Relaxed structures: ZnGa3

A uniaxial stress strained ZnGa3 along [110]. Positive strain is tensile. Indices refer to the conventional cell of the ordered crystal (P4/mmm). On the cubic axes of the simpler crystal in which Zn and Ga aren't told apart, [110] is of the type <100>. The atoms and the rest of the lattice relaxed, so that the only stress is the imposed one.

ZnGa3 (P4/mmm), unstable to distortion according to a learned potential, relaxed in r2SCAN (VASP):
{"group": "P4/mmm", "cell": {"a": 2.751, "c": 8.94}, "sites": [["Ga", "1b", 0, 0, 0.5], ["Ga", "2h", 0.5, 0.5, 0.233], ["Zn", "1a", 0, 0, 0]]}

ZnGa3 (P4/mmm), unstable to distortion according to a learned potential, relaxed in PBEsol (Quantum ESPRESSO):
{"group": "P4/mmm", "cell": {"a": 2.752, "c": 8.846}, "sites": [["Ga", "1b", 0, 0, 0.5], ["Ga", "2h", 0.5, 0.5, 0.2353], ["Zn", "1a", 0, 0, 0]]}

ZnGa3 (P4/mmm), +0.5% uniaxial strain along [110], relaxed in r2SCAN (VASP):
{"group": "Cmmm", "cell": {"a": 3.887, "b": 3.911, "c": 8.93}, "sites": [["Ga", "2d", 0, 0, 0.5], ["Ga", "4l", 0, 0.5, 0.2329], ["Zn", "2a", 0, 0, 0]]}

ZnGa3 (P4/mmm), +0.5% uniaxial strain along [110], relaxed in PBEsol (Quantum ESPRESSO):
{"group": "Cmmm", "cell": {"a": 3.883, "b": 3.911, "c": 8.84}, "sites": [["Ga", "2d", 0, 0, 0.5], ["Ga", "4l", 0, 0.5, 0.2353], ["Zn", "2a", 0, 0, 0]]}

ZnGa3 (P4/mmm), +1% uniaxial strain along [110], relaxed in r2SCAN (VASP):
{"group": "Cmmm", "cell": {"a": 3.883, "b": 3.93, "c": 8.912}, "sites": [["Ga", "2d", 0, 0, 0.5], ["Ga", "4l", 0, 0.5, 0.2329], ["Zn", "2a", 0, 0, 0]]}

ZnGa3 (P4/mmm), +1% uniaxial strain along [110], relaxed in PBEsol (Quantum ESPRESSO):
{"group": "Cmmm", "cell": {"a": 3.878, "b": 3.931, "c": 8.825}, "sites": [["Ga", "2d", 0, 0, 0.5], ["Ga", "4l", 0, 0.5, 0.235], ["Zn", "2a", 0, 0, 0]]}

ZnGa3 (P4/mmm), +1.5% uniaxial strain along [110], relaxed in r2SCAN (VASP):
{"group": "Cmmm", "cell": {"a": 3.879, "b": 3.949, "c": 8.889}, "sites": [["Ga", "2d", 0, 0, 0.5], ["Ga", "4l", 0, 0.5, 0.2328], ["Zn", "2a", 0, 0, 0]]}

ZnGa3 (P4/mmm), +1.5% uniaxial strain along [110], relaxed in PBEsol (Quantum ESPRESSO):
{"group": "Cmmm", "cell": {"a": 3.871, "b": 3.95, "c": 8.803}, "sites": [["Ga", "2d", 0, 0, 0.5], ["Ga", "4l", 0, 0.5, 0.2346], ["Zn", "2a", 0, 0, 0]]}

ZnGa3 (P4/mmm), +1.5% uniaxial strain along [110], other dimensions held, relaxed in r2SCAN (VASP):
{"group": "Cmmm", "cell": {"a": 3.891, "b": 3.949, "c": 8.939}, "sites": [["Ga", "2d", 0, 0, 0.5], ["Ga", "4l", 0, 0.5, 0.2326], ["Zn", "2a", 0, 0, 0]]}

ZnGa3 (P4/mmm), +1.5% uniaxial strain along [110], other dimensions held, relaxed in PBEsol (Quantum ESPRESSO):
{"group": "Cmmm", "cell": {"a": 3.892, "b": 3.95, "c": 8.846}, "sites": [["Ga", "2d", 0, 0, 0.5], ["Ga", "4l", 0, 0.5, 0.2348], ["Zn", "2a", 0, 0, 0]]}
